Relaxed structures: Ag2ZnGeTe4

In Ag2ZnGeTe4, every Te atom was replaced by S or Se. Each began in the structure of Ag2ZnGeTe4, and the atoms and the lattice relaxed within its symmetry.

Ag2ZnGeTe4 (I-42m), relaxed in optPBE-vdW (VASP):
{"group": "I-42m", "cell": {"a": 6.258, "c": 13.082}, "sites": [["Ag", "4d", 0, 0.5, 0.25], ["Ge", "2b", 0, 0, 0.5], ["Te", "8i", 0.2471, 0.2471, 0.62], ["Zn", "2a", 0, 0, 0]]}

Ag2ZnGeS4 (I-42m), relaxed in optPBE-vdW (VASP):
{"group": "I-42m", "cell": {"a": 5.403, "c": 12.25}, "sites": [["Ag", "4d", 0, 0.5, 0.25], ["Ge", "2b", 0, 0, 0.5], ["S", "8i", 0.2405, 0.2405, 0.6097], ["Zn", "2a", 0, 0, 0]]}

Ag2ZnGeS4 (I-42m), relaxed in LDA (VASP):
{"group": "I-42m", "cell": {"a": 5.28, "c": 11.656}, "sites": [["Ag", "4d", 0, 0.5, 0.25], ["Ge", "2b", 0, 0, 0.5], ["S", "8i", 0.244, 0.244, 0.613], ["Zn", "2a", 0, 0, 0]]}

Ag2ZnGeS4 (I-42m), relaxed in r2SCAN+SOC (our DFT code):
{"group": "I-42m", "cell": {"a": 5.322, "c": 12.107}, "sites": [["Ag", "4d", 0, 0.5, 0.25], ["Ge", "2b", 0, 0, 0.5], ["S", "8i", 0.2405, 0.2405, 0.6091], ["Zn", "2a", 0, 0, 0]]}

Ag2ZnGeS4 (I-42m), relaxed in rev-vdW-DF2 (CP2K):
{"group": "I-42m", "cell": {"a": 5.368, "c": 12.163}, "sites": [["Ag", "4d", 0, 0.5, 0.25], ["Ge", "2b", 0, 0, 0.5], ["S", "8i", 0.242, 0.242, 0.6107], ["Zn", "2a", 0, 0, 0]]}

Ag2ZnGeSe4 (I-42m), relaxed in LDA (VASP):
{"group": "I-42m", "cell": {"a": 5.589, "c": 12.069}, "sites": [["Ag", "4d", 0, 0.5, 0.25], ["Ge", "2b", 0, 0, 0.5], ["Se", "8i", 0.2461, 0.2461, 0.6163], ["Zn", "2a", 0, 0, 0]]}

Ag2ZnGeSe4 (I-42m), relaxed in rev-vdW-DF2 (CP2K):
{"group": "I-42m", "cell": {"a": 5.708, "c": 12.587}, "sites": [["Ag", "4d", 0, 0.5, 0.25], ["Ge", "2b", 0, 0, 0.5], ["Se", "8i", 0.2445, 0.2445, 0.6147], ["Zn", "2a", 0, 0, 0]]}
